Relaxed structures: Pb3O4

A uniaxial stress strained Pb3O4 along [100]. Positive strain is tensile. The atoms and the rest of the lattice relaxed, so that the only stress is the imposed one.

Pb3O4 (Pbam), relaxed in optB88-vdW (CP2K):
{"group": "Pbam", "cell": {"a": 6.945, "b": 10.121, "c": 3.511}, "sites": [["O", "4g", 0.1491, 0.1912, 0], ["O", "4h", 0.1623, 0.9109, 0.5], ["Pb", "2a", 0, 0, 0], ["Pb", "4h", 0.0068, 0.6915, 0.5]]}

Pb3O4 (Pbam), -0.5% uniaxial strain along [100], relaxed in HSE06 (our DFT code):
{"group": "Pbam", "cell": {"a": 7.11, "b": 9.951, "c": 3.439}, "sites": [["O", "4g", 0.1535, 0.1853, 0], ["O", "4h", 0.1461, 0.905, 0.5], ["Pb", "2a", 0, 0, 0], ["Pb", "4h", 0.0291, 0.3074, 0.5]]}

Pb3O4 (Pbam), -0.5% uniaxial strain along [100], relaxed in PBEsol (our DFT code):
{"group": "Pbam", "cell": {"a": 6.762, "b": 9.94, "c": 3.446}, "sites": [["O", "4g", 0.1482, 0.1932, 0], ["O", "4h", 0.1649, 0.9108, 0.5], ["Pb", "2a", 0, 0, 0], ["Pb", "4h", 0.0149, 0.6896, 0.5]]}

Pb3O4 (Pbam), -0.5% uniaxial strain along [100], relaxed in r2SCAN (our DFT code):
{"group": "Pbam", "cell": {"a": 6.918, "b": 9.953, "c": 3.451}, "sites": [["O", "4g", 0.1488, 0.191, 0], ["O", "4h", 0.1572, 0.9083, 0.5], ["Pb", "2a", 0, 0, 0], ["Pb", "4h", 0.0042, 0.31, 0.5]]}

Pb3O4 (Pbam), -0.5% uniaxial strain along [100], relaxed in r2SCAN+rVV10 (our DFT code):
{"group": "Pbam", "cell": {"a": 6.78, "b": 9.869, "c": 3.433}, "sites": [["O", "4g", 0.1464, 0.194, 0], ["O", "4h", 0.1634, 0.9104, 0.5], ["Pb", "2a", 0, 0, 0], ["Pb", "4h", 0.0105, 0.6872, 0.5]]}

Pb3O4 (Pbam), -0.5% uniaxial strain along [100], relaxed in optB88-vdW (CP2K):
{"group": "Pbam", "cell": {"a": 6.914, "b": 10.135, "c": 3.512}, "sites": [["O", "4g", 0.1489, 0.1912, 0], ["O", "4h", 0.1634, 0.9116, 0.5], ["Pb", "2a", 0, 0, 0], ["Pb", "4h", 0.0089, 0.6916, 0.5]]}

Pb3O4 (Pbam), +0.5% uniaxial strain along [100], relaxed in HSE06 (our DFT code):
{"group": "Pbam", "cell": {"a": 7.182, "b": 9.938, "c": 3.438}, "sites": [["O", "4g", 0.1553, 0.1841, 0], ["O", "4h", 0.1432, 0.9037, 0.5], ["Pb", "2a", 0, 0, 0], ["Pb", "4h", 0.0356, 0.3074, 0.5]]}

Pb3O4 (Pbam), +0.5% uniaxial strain along [100], relaxed in PBEsol (our DFT code):
{"group": "Pbam", "cell": {"a": 6.83, "b": 9.925, "c": 3.444}, "sites": [["O", "4g", 0.1491, 0.1927, 0], ["O", "4h", 0.1624, 0.9096, 0.5], ["Pb", "2a", 0, 0, 0], ["Pb", "4h", 0.0089, 0.6898, 0.5]]}

Pb3O4 (Pbam), +0.5% uniaxial strain along [100], relaxed in r2SCAN (our DFT code):
{"group": "Pbam", "cell": {"a": 6.988, "b": 9.941, "c": 3.448}, "sites": [["O", "4g", 0.1503, 0.1902, 0], ["O", "4h", 0.1546, 0.9072, 0.5], ["Pb", "2a", 0, 0, 0], ["Pb", "4h", 0.0104, 0.3099, 0.5]]}

Pb3O4 (Pbam), +0.5% uniaxial strain along [100], relaxed in r2SCAN+rVV10 (our DFT code):
{"group": "Pbam", "cell": {"a": 6.849, "b": 9.858, "c": 3.43}, "sites": [["O", "4g", 0.1473, 0.1934, 0], ["O", "4h", 0.1611, 0.9094, 0.5], ["Pb", "2a", 0, 0, 0], ["Pb", "4h", 0.0051, 0.6874, 0.5]]}

Pb3O4 (Pbam), +0.5% uniaxial strain along [100], relaxed in optB88-vdW (CP2K):
{"group": "Pbam", "cell": {"a": 6.983, "b": 10.115, "c": 3.51}, "sites": [["O", "4g", 0.1498, 0.1909, 0], ["O", "4h", 0.1608, 0.9104, 0.5], ["Pb", "2a", 0, 0, 0], ["Pb", "4h", 0.0034, 0.6916, 0.5]]}

Pb3O4 (Pbam), +1% uniaxial strain along [100], relaxed in HSE06 (our DFT code):
{"group": "Pbam", "cell": {"a": 7.218, "b": 9.93, "c": 3.438}, "sites": [["O", "4g", 0.1561, 0.1835, 0], ["O", "4h", 0.1418, 0.9031, 0.5], ["Pb", "2a", 0, 0, 0], ["Pb", "4h", 0.0389, 0.3074, 0.5]]}

Pb3O4 (Pbam), +1% uniaxial strain along [100], relaxed in PBEsol (our DFT code):
{"group": "Pbam", "cell": {"a": 6.864, "b": 9.918, "c": 3.442}, "sites": [["O", "4g", 0.1497, 0.1924, 0], ["O", "4h", 0.161, 0.909, 0.5], ["Pb", "2a", 0, 0, 0], ["Pb", "4h", 0.0058, 0.6898, 0.5]]}

Pb3O4 (Pbam), +1% uniaxial strain along [100], relaxed in r2SCAN (our DFT code):
{"group": "Pbam", "cell": {"a": 7.022, "b": 9.937, "c": 3.447}, "sites": [["O", "4g", 0.1511, 0.1897, 0], ["O", "4h", 0.1532, 0.9065, 0.5], ["Pb", "2a", 0, 0, 0], ["Pb", "4h", 0.0134, 0.3098, 0.5]]}

Pb3O4 (Pbam), +1% uniaxial strain along [100], relaxed in r2SCAN+rVV10 (our DFT code):
{"group": "Pbam", "cell": {"a": 6.883, "b": 9.852, "c": 3.428}, "sites": [["O", "4g", 0.148, 0.1931, 0], ["O", "4h", 0.1599, 0.9089, 0.5], ["Pb", "2a", 0, 0, 0], ["Pb", "4h", 0.0019, 0.6875, 0.5]]}

Pb3O4 (Pbam), +1% uniaxial strain along [100], relaxed in optB88-vdW (CP2K):
{"group": "Pbam", "cell": {"a": 7.018, "b": 10.104, "c": 3.509}, "sites": [["O", "4g", 0.1505, 0.1907, 0], ["O", "4h", 0.1597, 0.91, 0.5], ["Pb", "2a", 0, 0, 0], ["Pb", "4h", 0, 0.3086, 0.5]]}

Pb3O4 (Pbam), +1% uniaxial strain along [100], other dimensions held, relaxed in HSE06 (our DFT code):
{"group": "Pbam", "cell": {"a": 7.218, "b": 9.945, "c": 3.439}, "sites": [["O", "4g", 0.1561, 0.1834, 0], ["O", "4h", 0.1418, 0.9032, 0.5], ["Pb", "2a", 0, 0, 0], ["Pb", "4h", 0.039, 0.307, 0.5]]}

Pb3O4 (Pbam), +1% uniaxial strain along [100], other dimensions held, relaxed in PBEsol (our DFT code):
{"group": "Pbam", "cell": {"a": 6.864, "b": 9.932, "c": 3.445}, "sites": [["O", "4g", 0.1497, 0.1922, 0], ["O", "4h", 0.1609, 0.909, 0.5], ["Pb", "2a", 0, 0, 0], ["Pb", "4h", 0.0054, 0.6902, 0.5]]}

Pb3O4 (Pbam), +1% uniaxial strain along [100], other dimensions held, relaxed in r2SCAN (our DFT code):
{"group": "Pbam", "cell": {"a": 7.022, "b": 9.947, "c": 3.449}, "sites": [["O", "4g", 0.1511, 0.1895, 0], ["O", "4h", 0.1531, 0.9065, 0.5], ["Pb", "2a", 0, 0, 0], ["Pb", "4h", 0.0136, 0.3095, 0.5]]}

Pb3O4 (Pbam), +1% uniaxial strain along [100], other dimensions held, relaxed in r2SCAN+rVV10 (our DFT code):
{"group": "Pbam", "cell": {"a": 6.883, "b": 9.864, "c": 3.432}, "sites": [["O", "4g", 0.148, 0.1929, 0], ["O", "4h", 0.1597, 0.9088, 0.5], ["Pb", "2a", 0, 0, 0], ["Pb", "4h", 0.0015, 0.6878, 0.5]]}

Pb3O4 (Pbam), +1% uniaxial strain along [100], other dimensions held, relaxed in optB88-vdW (CP2K):
{"group": "Pbam", "cell": {"a": 7.018, "b": 10.119, "c": 3.511}, "sites": [["O", "4g", 0.1504, 0.1906, 0], ["O", "4h", 0.1597, 0.91, 0.5], ["Pb", "2a", 0, 0, 0], ["Pb", "4h", 0.0001, 0.3083, 0.5]]}
